Relaxed structures: SrZn3Ga

One point defect at a time was put into SrZn3Ga: Ga vacancy; Zn interstitial; O interstitial. The perfect cell has 25 atoms. Its lattice was held, and the atoms relaxed.

A neutral Ga vacancy in SrZn3Ga (I4mm), 25-atom cell, relaxed in r2SCAN:
{"group": "I4", "cell": {"a": 9.727, "c": 10.599}, "sites": [["Ga", "8c", 0.1094, 0.6965, 0.7246], ["Sr", "2a", 0, 0, 0.6096], ["Sr", "8c", 0.0969, 0.7035, 0.0984], ["Zn", "2a", 0, 0, 0.9545], ["Zn", "4b", 0, 0.5, 0.3521], ["Zn", "8c", 0.091, 0.1814, 0.3532], ["Zn", "8c", 0.097, 0.7012, 0.4821], ["Zn", "8c", 0.1003, 0.2116, 0.8485]]}

A neutral Ga vacancy in SrZn3Ga (I4mm), 25-atom cell, relaxed in PBEsol:
{"group": "I4", "cell": {"a": 9.635, "c": 10.53}, "sites": [["Ga", "8c", 0.1101, 0.6968, 0.7237], ["Sr", "2a", 0, 0, 0.6093], ["Sr", "8c", 0.0976, 0.7021, 0.0985], ["Zn", "2a", 0, 0, 0.9648], ["Zn", "4b", 0, 0.5, 0.3518], ["Zn", "8c", 0.0897, 0.18, 0.3509], ["Zn", "8c", 0.098, 0.7015, 0.4818], ["Zn", "8c", 0.0982, 0.2088, 0.8495]]}

A neutral Zn interstitial in SrZn3Ga (I4mm), 25-atom cell, relaxed in r2SCAN (doubtful: the result may have an error that comes from the set-up or the analysis):
{"group": "I4", "cell": {"a": 9.727, "c": 10.599}, "sites": [["Ga", "2a", 0, 0, 0.1828], ["Ga", "8c", 0.0913, 0.6996, 0.7226], ["Sr", "2a", 0, 0, 0.6639], ["Sr", "8c", 0.0978, 0.6993, 0.0974], ["Zn", "2a", 0, 0, 0.4056], ["Zn", "2a", 0, 0, 0.9556], ["Zn", "4b", 0, 0.5, 0.3543], ["Zn", "8c", 0.0885, 0.7159, 0.4863], ["Zn", "8c", 0.1107, 0.214, 0.3425], ["Zn", "8c", 0.1137, 0.2205, 0.8561]]}

A neutral Zn interstitial in SrZn3Ga (I4mm), 25-atom cell, relaxed in PBEsol (doubtful: the result may have an error that comes from the set-up or the analysis):
{"group": "I4", "cell": {"a": 9.635, "c": 10.53}, "sites": [["Ga", "2a", 0, 0, 0.1856], ["Ga", "8c", 0.0904, 0.6997, 0.7216], ["Sr", "2a", 0, 0, 0.6694], ["Sr", "8c", 0.0979, 0.6992, 0.0964], ["Zn", "2a", 0, 0, 0.4127], ["Zn", "2a", 0, 0, 0.9569], ["Zn", "4b", 0, 0.5, 0.3554], ["Zn", "8c", 0.0867, 0.7198, 0.4864], ["Zn", "8c", 0.11, 0.2122, 0.3382], ["Zn", "8c", 0.1144, 0.2217, 0.8576]]}

A neutral O interstitial in SrZn3Ga (I4mm), 25-atom cell, relaxed in r2SCAN:
26
Lattice="6.5251 -2.175 5.2997 2.175 6.5251 5.2997 -6.5251 2.175 5.2997" pbc="T T T"
Zn 1.968 0.035 2.556
Zn 0.283 2.143 2.866
Sr 6.313 -1.962 5.364
O 4.35 0 5.44
Sr 2.387 1.962 5.364
Sr -2.175 2.175 5.365
Ga 0.08 4.284 6.545
Ga 4.27 4.416 6.545
Ga -4.282 4.419 6.565
Ga 4.35 0 7.369
Zn 0.207 2.14 7.855
Zn -2.12 4.55 7.851
Zn 2.175 4.35 7.993
Zn 1.892 0.032 8.166
Zn 4.364 2.466 8.161
Zn -0.014 6.235 8.161
Zn -2.175 2.175 8.746
Zn 6.58 2.143 9.383
Zn 2.206 2.24 9.403
Zn 2.144 6.46 9.403
Zn -2.23 6.557 9.383
Sr -0.212 4.139 10.673
Sr 4.562 4.562 10.673
Ga 2.107 6.456 11.865
Zn -0.055 6.325 13.15
Zn 2.175 4.35 13.293

A neutral O interstitial in SrZn3Ga (I4mm), 25-atom cell, relaxed in PBEsol:
26
Lattice="6.4636 -2.1545 5.2651 2.1545 6.4636 5.2651 -6.4636 2.1545 5.2651" pbc="T T T"
Zn 1.944 0.022 2.544
Zn 0.282 2.11 2.853
Sr 6.249 -1.938 5.325
Sr 2.37 1.938 5.325
Sr -2.155 2.155 5.333
O 4.309 0 5.401
Ga 0.088 4.24 6.476
Ga -4.235 4.372 6.524
Ga 4.221 4.378 6.476
Ga 4.309 0 7.338
Zn 0.21 2.132 7.81
Zn -2.086 4.505 7.799
Zn 2.155 4.309 7.943
Zn 1.872 0.045 8.119
Zn 4.31 2.452 8.106
Zn -0.001 6.166 8.106
Zn -2.155 2.155 8.678
Zn 6.507 2.119 9.31
Zn -2.198 6.499 9.31
Zn 2.184 2.228 9.356
Zn 2.126 6.39 9.356
Sr -0.215 4.095 10.613
Sr 4.524 4.523 10.613
Ga 2.08 6.4 11.789
Zn -0.068 6.267 13.064
Zn 2.155 4.309 13.212
